Relaxed structures: Zn2Ga3Al6

One point defect at a time was put into Zn2Ga3Al6: Zn vacancy; Ga vacancy (site 1 of 2). The perfect cell has 44 atoms. Its lattice was held, and the atoms relaxed.

Zn2Ga3Al6 (R-3m), relaxed in r2SCAN:
{"group": "R-3m", "cell": {"a": 2.878, "c": 73.63}, "sites": [["Al", "6c", 0, 0, 0.0926], ["Al", "6c", 0, 0, 0.1818], ["Al", "6c", 0, 0, 0.3644], ["Ga", "3a", 0, 0, 0], ["Ga", "6c", 0, 0, 0.2714], ["Zn", "6c", 0, 0, 0.4554]]}

Zn2Ga3Al6 (R-3m), relaxed in PBEsol:
{"group": "R-3m", "cell": {"a": 2.893, "c": 73.476}, "sites": [["Al", "6c", 0, 0, 0.0929], ["Al", "6c", 0, 0, 0.1818], ["Al", "6c", 0, 0, 0.3646], ["Ga", "3a", 0, 0, 0], ["Ga", "6c", 0, 0, 0.271], ["Zn", "6c", 0, 0, 0.4556]]}

Zn2Ga3Al6 (R-3m), relaxed in r2SCAN+D3(BJ):
{"group": "R-3m", "cell": {"a": 2.854, "c": 73.253}, "sites": [["Al", "6c", 0, 0, 0.0925], ["Al", "6c", 0, 0, 0.1819], ["Al", "6c", 0, 0, 0.3644], ["Ga", "3a", 0, 0, 0], ["Ga", "6c", 0, 0, 0.2715], ["Zn", "6c", 0, 0, 0.4553]]}

A neutral Zn vacancy in Zn2Ga3Al6 (R-3m), 44-atom cell, relaxed in r2SCAN:
{"group": "R3m", "cell": {"a": 5.756, "c": 73.63}, "sites": [["Al", "3a", 0, 0, 0.1352], ["Al", "3a", 0, 0, 0.3195], ["Al", "3a", 0, 0, 0.407], ["Al", "3a", 0, 0, 0.593], ["Al", "3a", 0, 0, 0.6825], ["Al", "3a", 0, 0, 0.8644], ["Al", "9b", 0.0002, 0.5001, 0.3186], ["Al", "9b", 0.0087, 0.5044, 0.6828], ["Al", "9b", 0.1669, 0.3338, 0.9262], ["Al", "9b", 0.1669, 0.3339, 0.1977], ["Al", "9b", 0.168, 0.336, 0.4682], ["Al", "9b", 0.172, 0.3441, 0.7397], ["Ga", "3a", 0, 0, 0.2286], ["Ga", "3a", 0, 0, 0.4994], ["Ga", "3a", 0, 0, 0.7698], ["Ga", "9b", 0.0003, 0.5001, 0.2288], ["Ga", "9b", 0.1668, 0.3337, 0.1044], ["Ga", "9b", 0.1669, 0.3338, 0.8331], ["Zn", "3a", 0, 0, 0.9556], ["Zn", "9b", 0.0014, 0.5007, 0.0447], ["Zn", "9b", 0.0032, 0.5016, 0.9559]]}

A neutral Zn vacancy in Zn2Ga3Al6 (R-3m), 44-atom cell, relaxed in PBEsol:
{"group": "R3m", "cell": {"a": 5.786, "c": 73.476}, "sites": [["Al", "3a", 0, 0, 0.0934], ["Al", "3a", 0, 0, 0.1825], ["Al", "3a", 0, 0, 0.3646], ["Al", "3a", 0, 0, 0.635], ["Al", "3a", 0, 0, 0.8197], ["Al", "3a", 0, 0, 0.9068], ["Al", "9b", 0.0105, 0.5053, 0.183], ["Al", "9b", 0.1668, 0.3337, 0.1519], ["Al", "9b", 0.1669, 0.3337, 0.4266], ["Al", "9b", 0.1671, 0.3342, 0.6978], ["Al", "9b", 0.1681, 0.3362, 0.9679], ["Al", "9b", 0.1725, 0.3451, 0.2392], ["Ga", "3a", 0, 0, 0.2693], ["Ga", "3a", 0, 0, 0.7289], ["Ga", "3a", 0, 0, 0.9993], ["Ga", "9b", 0.0003, 0.5002, 0.7291], ["Ga", "9b", 0.0005, 0.5002, 0.2707], ["Ga", "9b", 0.1668, 0.3336, 0.3331], ["Zn", "3a", 0, 0, 0.4558], ["Zn", "9b", 0.0014, 0.5007, 0.5445], ["Zn", "9b", 0.0035, 0.5018, 0.4562]]}

A neutral Zn vacancy in Zn2Ga3Al6 (R-3m), 44-atom cell, relaxed in r2SCAN+D3(BJ):
{"group": "R3m", "cell": {"a": 5.708, "c": 73.253}, "sites": [["Al", "3a", 0, 0, 0.1353], ["Al", "3a", 0, 0, 0.3195], ["Al", "3a", 0, 0, 0.4071], ["Al", "3a", 0, 0, 0.5929], ["Al", "3a", 0, 0, 0.6825], ["Al", "3a", 0, 0, 0.8644], ["Al", "9b", 0.0001, 0.5001, 0.3186], ["Al", "9b", 0.0086, 0.5043, 0.6829], ["Al", "9b", 0.1669, 0.3338, 0.1976], ["Al", "9b", 0.1669, 0.3338, 0.9261], ["Al", "9b", 0.168, 0.3359, 0.4683], ["Al", "9b", 0.172, 0.344, 0.7397], ["Ga", "3a", 0, 0, 0.2285], ["Ga", "3a", 0, 0, 0.4994], ["Ga", "3a", 0, 0, 0.7699], ["Ga", "9b", 0.0003, 0.5001, 0.2287], ["Ga", "9b", 0.1668, 0.3335, 0.1045], ["Ga", "9b", 0.1669, 0.3337, 0.8331], ["Zn", "3a", 0, 0, 0.9556], ["Zn", "9b", 0.0014, 0.5007, 0.0447], ["Zn", "9b", 0.0029, 0.5014, 0.9559]]}

A neutral Ga vacancy (site 1 of 2) in Zn2Ga3Al6 (R-3m), 44-atom cell, relaxed in r2SCAN:
{"group": "R-3m", "cell": {"a": 5.756, "c": 73.63}, "sites": [["Al", "6c", 0, 0, 0.0919], ["Al", "6c", 0, 0, 0.1819], ["Al", "6c", 0, 0, 0.3643], ["Al", "18h", 0.0002, 0.5001, 0.1819], ["Al", "18h", 0.0017, 0.5009, 0.9083], ["Al", "18h", 0.0106, 0.5053, 0.6368], ["Ga", "6c", 0, 0, 0.2731], ["Ga", "9e", 0, 0.5, 0], ["Ga", "18h", 0.0003, 0.5001, 0.272], ["Zn", "6c", 0, 0, 0.4548], ["Zn", "18h", 0.0011, 0.5006, 0.545]]}

A neutral Ga vacancy (site 1 of 2) in Zn2Ga3Al6 (R-3m), 44-atom cell, relaxed in PBEsol:
{"group": "R-3m", "cell": {"a": 5.786, "c": 73.476}, "sites": [["Al", "6c", 0, 0, 0.0922], ["Al", "6c", 0, 0, 0.182], ["Al", "6c", 0, 0, 0.3645], ["Al", "18h", 0.0004, 0.5002, 0.182], ["Al", "18h", 0.0018, 0.5009, 0.908], ["Al", "18h", 0.0107, 0.5054, 0.6367], ["Ga", "6c", 0, 0, 0.2729], ["Ga", "9e", 0, 0.5, 0], ["Ga", "18h", 0.0006, 0.5003, 0.7282], ["Zn", "6c", 0, 0, 0.4549], ["Zn", "18h", 0.0008, 0.5004, 0.5449]]}

A neutral Ga vacancy (site 1 of 2) in Zn2Ga3Al6 (R-3m), 44-atom cell, relaxed in r2SCAN+D3(BJ):
{"group": "R-3m", "cell": {"a": 5.708, "c": 73.253}, "sites": [["Al", "6c", 0, 0, 0.0919], ["Al", "6c", 0, 0, 0.1819], ["Al", "6c", 0, 0, 0.3642], ["Al", "18h", 0.0002, 0.5001, 0.182], ["Al", "18h", 0.0017, 0.5009, 0.9083], ["Al", "18h", 0.0105, 0.5053, 0.6368], ["Ga", "6c", 0, 0, 0.2731], ["Ga", "9e", 0, 0.5, 0], ["Ga", "18h", 0.0002, 0.5001, 0.272], ["Zn", "6c", 0, 0, 0.4547], ["Zn", "18h", 0.001, 0.5005, 0.5451]]}
